CaPb2Bi2 (P-3m1)

CaPb2Bi2 was built from CaMg2Bi2 (P-3m1) by replacing Mg by Pb.

Method
PBEsol: plane-wave DFT (GPAW), gave the structure
PET-OMAD-S: machine-learned potential, relaxed for itself
r2SCAN: meta-GGA DFT (VASP), at the PBEsol geometry

Computing times, on virtual CPUs of a shared server
Method | k-points | One run
PBEsol (GPAW) | 9×9×5 | 3.4 min on 2 CPUs
r2SCAN (VASP) | 9×9×5 | not given
HSE06 (VASP) | 5×5×3 | not given
PET-OMAD-S | n/a | under 1 s on 1 CPU
One run is the wall time to compute the 5-atom cell from scratch, at fixed geometry with those k-points, plus any analysis of its bands, orbitals and charges, which differs between methods.

The cell's proportions changed by 23% as it relaxed. The density of states is a broadened average over interpolated bands, and can be 20% or more from the value at the Fermi level itself.

Structure
The crystal is trigonal (P-3m1). Its primitive cell in POSCAR format:
CaPb2Bi2
1.0
5.3505 0 0
-2.6752 4.6337 0
0 0 6.9964
Pb Ca Bi
2 1 2
Direct
0.6667 0.3333 0.3305
0.3333 0.6667 0.6695
0 0 0
0.3333 0.6667 0.2109
0.6667 0.3333 0.7891

Stability
At 0 K, PET-OMAD-S finds no imaginary vibration in a supercell of 40 atoms.

Properties
Property | Method and value
Formation energy (eV/atom) | PBEsol gives −0.225, PET-OMAD-S gives −0.243
Volume per atom (Å³) | PBEsol gives 34.69, PET-OMAD-S gives 34.55
Bulk modulus (GPa) | PET-OMAD-S gives 34
Density of states at E_F (states/eV per atom) | PBEsol gives 0.44, r2SCAN gives 0.28

It has no band gap in PBEsol, and the states at the Fermi level are mainly Bi p and Pb p.